Relaxed structures: ScGaAl2N4

In ScGaAl2N4, every Ga atom was replaced by Y or In. Each began in the structure of ScGaAl2N4, and the atoms and the lattice relaxed within its symmetry.

ScGaAl2N4 (P4mm), relaxed in PBE (GPAW):
{"group": "P4mm", "cell": {"a": 3.032, "c": 8.432}, "sites": [["Al", "1a", 0, 0, 0.0038], ["Al", "1b", 0.5, 0.5, 0.2413], ["Ga", "1b", 0.5, 0.5, 0.7596], ["N", "1a", 0, 0, 0.2372], ["N", "1a", 0, 0, 0.765], ["N", "1b", 0.5, 0.5, 0.0058], ["N", "1b", 0.5, 0.5, 0.4904], ["Sc", "1a", 0, 0, 0.497]]}

ScGaAl2N4 (P4mm), relaxed in MS2 (GPAW):
{"group": "P4mm", "cell": {"a": 3.014, "c": 8.357}, "sites": [["Al", "1a", 0, 0, 0.0032], ["Al", "1b", 0.5, 0.5, 0.2411], ["Ga", "1b", 0.5, 0.5, 0.7594], ["N", "1a", 0, 0, 0.2367], ["N", "1a", 0, 0, 0.7652], ["N", "1b", 0.5, 0.5, 0.0055], ["N", "1b", 0.5, 0.5, 0.4911], ["Sc", "1a", 0, 0, 0.4979]]}

ScYAl2N4 (P4mm), unstable to distortion according to a learned potential, relaxed in PBE (GPAW):
{"group": "P4mm", "cell": {"a": 3.226, "c": 8.605}, "sites": [["Al", "1a", 0, 0, 0.0127], ["Al", "1b", 0.5, 0.5, 0.2439], ["N", "1a", 0, 0, 0.2367], ["N", "1a", 0, 0, 0.7702], ["N", "1b", 0.5, 0.5, 0.0243], ["N", "1b", 0.5, 0.5, 0.4765], ["Sc", "1a", 0, 0, 0.4753], ["Y", "1b", 0.5, 0.5, 0.7605]]}

ScYAl2N4 (P4mm), unstable to distortion according to a learned potential, relaxed in MS2 (GPAW):
{"group": "P4mm", "cell": {"a": 3.211, "c": 8.543}, "sites": [["Al", "1a", 0, 0, 0.0128], ["Al", "1b", 0.5, 0.5, 0.2443], ["N", "1a", 0, 0, 0.2361], ["N", "1a", 0, 0, 0.7679], ["N", "1b", 0.5, 0.5, 0.0243], ["N", "1b", 0.5, 0.5, 0.4766], ["Sc", "1a", 0, 0, 0.4772], ["Y", "1b", 0.5, 0.5, 0.7608]]}

ScInAl2N4 (P4mm), unstable to distortion according to a learned potential, relaxed in PBE (GPAW):
{"group": "P4mm", "cell": {"a": 3.124, "c": 8.659}, "sites": [["Al", "1a", 0, 0, 0.0124], ["Al", "1b", 0.5, 0.5, 0.2417], ["In", "1b", 0.5, 0.5, 0.7577], ["N", "1a", 0, 0, 0.2384], ["N", "1a", 0, 0, 0.771], ["N", "1b", 0.5, 0.5, 0.0191], ["N", "1b", 0.5, 0.5, 0.4783], ["Sc", "1a", 0, 0, 0.4814]]}

ScInAl2N4 (P4mm), unstable to distortion according to a learned potential, relaxed in MS2 (GPAW):
{"group": "P4mm", "cell": {"a": 3.104, "c": 8.565}, "sites": [["Al", "1a", 0, 0, 0.0115], ["Al", "1b", 0.5, 0.5, 0.2418], ["In", "1b", 0.5, 0.5, 0.7575], ["N", "1a", 0, 0, 0.2378], ["N", "1a", 0, 0, 0.7694], ["N", "1b", 0.5, 0.5, 0.0182], ["N", "1b", 0.5, 0.5, 0.4795], ["Sc", "1a", 0, 0, 0.4843]]}

ScInAl2N4 (P4mm), held on the lattice of ScGaAl2N4, relaxed in PBE (GPAW):
{"group": "P4mm", "cell": {"a": 3.032, "c": 8.432}, "sites": [["Al", "1a", 0, 0, 0.011], ["Al", "1b", 0.5, 0.5, 0.2429], ["In", "1b", 0.5, 0.5, 0.755], ["N", "1a", 0, 0, 0.2395], ["N", "1a", 0, 0, 0.7681], ["N", "1b", 0.5, 0.5, 0.0173], ["N", "1b", 0.5, 0.5, 0.4802], ["Sc", "1a", 0, 0, 0.4861]]}

ScInAl2N4 (P4mm), held on the lattice of ScGaAl2N4, relaxed in MS2 (GPAW):
{"group": "P4mm", "cell": {"a": 3.014, "c": 8.356}, "sites": [["Al", "1a", 0, 0, 0.0104], ["Al", "1b", 0.5, 0.5, 0.2429], ["In", "1b", 0.5, 0.5, 0.7551], ["N", "1a", 0, 0, 0.2388], ["N", "1a", 0, 0, 0.7674], ["N", "1b", 0.5, 0.5, 0.0168], ["N", "1b", 0.5, 0.5, 0.4807], ["Sc", "1a", 0, 0, 0.4878]]}
